Relaxed structures: LiC

Films of LiC with (010) faces were cut to different thicknesses. Each has the bulk's composition, and bare surfaces. The in-plane lattice was held at the bulk's, and all atoms relaxed.

The (010) surface of LiC (Immm), 7.2 Å film, relaxed in PBEsol (GPAW):
12
Lattice="3.5877 0 0 0 5.3408 0 0 0 19.0896" pbc="T T F"
C 1.794 2.67 6.581
Li 0 1.415 7.185
Li 0 3.925 7.185
C 1.794 2.67 7.84
C 0 0 8.913
Li 1.794 1.385 9.545
Li 1.794 3.955 9.545
C 0 0 10.176
C 1.794 2.67 11.25
Li 0 1.415 11.904
Li 0 3.925 11.904
C 1.794 2.67 12.509

The (010) surface of LiC (Immm), 12.1 Å film, relaxed in PBEsol (GPAW):
20
Lattice="3.5877 0 0 0 5.3408 0 0 0 23.9211" pbc="T T F"
C 1.794 2.67 6.607
Li 0 1.417 7.163
Li 0 3.924 7.163
C 1.794 2.67 7.866
C 0 0 8.854
Li 1.794 1.389 9.57
Li 1.794 3.952 9.57
C 0 0 10.115
C 1.794 2.67 11.332
Li 0 1.272 11.961
Li 0 4.069 11.961
C 1.794 2.67 12.589
C 0 0 13.806
Li 1.794 1.389 14.351
Li 1.794 3.952 14.351
C 0 0 15.067
C 1.794 2.67 16.055
Li 0 1.417 16.758
Li 0 3.924 16.758
C 1.794 2.67 17.314

The (010) surface of LiC (Immm), 16.9 Å film, relaxed in PBEsol (GPAW):
28
Lattice="3.5877 0 0 0 5.3408 0 0 0 28.7526" pbc="T T F"
C 1.794 2.67 6.609
Li 0 1.418 7.153
Li 0 3.923 7.153
C 1.794 2.67 7.868
C 0 0 8.835
Li 1.794 1.389 9.572
Li 1.794 3.951 9.572
C 0 0 10.096
C 1.794 2.67 11.349
Li 0 1.273 11.939
Li 0 4.068 11.939
C 1.794 2.67 12.606
C 0 0 13.747
Li 1.794 1.393 14.376
Li 1.794 3.948 14.376
C 0 0 15.006
C 1.794 2.67 16.146
Li 0 1.273 16.814
Li 0 4.068 16.814
C 1.794 2.67 17.404
C 0 0 18.657
Li 1.794 1.389 19.181
Li 1.794 3.951 19.181
C 0 0 19.918
C 1.794 2.67 20.885
Li 0 1.418 21.6
Li 0 3.923 21.6
C 1.794 2.67 22.144

The (010) surface of LiC (Immm), 21.7 Å film, relaxed in PBEsol (GPAW):
36
Lattice="3.5877 0 0 0 5.3408 0 0 0 33.5841" pbc="T T F"
C 1.794 2.67 6.606
Li 0 1.418 7.148
Li 0 3.923 7.148
C 1.794 2.67 7.865
C 0 0 8.828
Li 1.794 1.389 9.569
Li 1.794 3.951 9.569
C 0 0 10.089
C 1.794 2.67 11.348
Li 0 1.273 11.93
Li 0 4.068 11.93
C 1.794 2.67 12.605
C 0 0 13.73
Li 1.794 1.394 14.378
Li 1.794 3.947 14.378
C 0 0 14.989
C 1.794 2.67 16.163
Li 0 1.274 16.792
Li 0 4.067 16.792
C 1.794 2.67 17.421
C 0 0 18.595
Li 1.794 1.394 19.206
Li 1.794 3.947 19.206
C 0 0 19.854
C 1.794 2.67 20.979
Li 0 1.273 21.654
Li 0 4.068 21.654
C 1.794 2.67 22.236
C 0 0 23.495
Li 1.794 1.389 24.015
Li 1.794 3.951 24.015
C 0 0 24.756
C 1.794 2.67 25.72
Li 0 1.418 26.437
Li 0 3.923 26.437
C 1.794 2.67 26.978
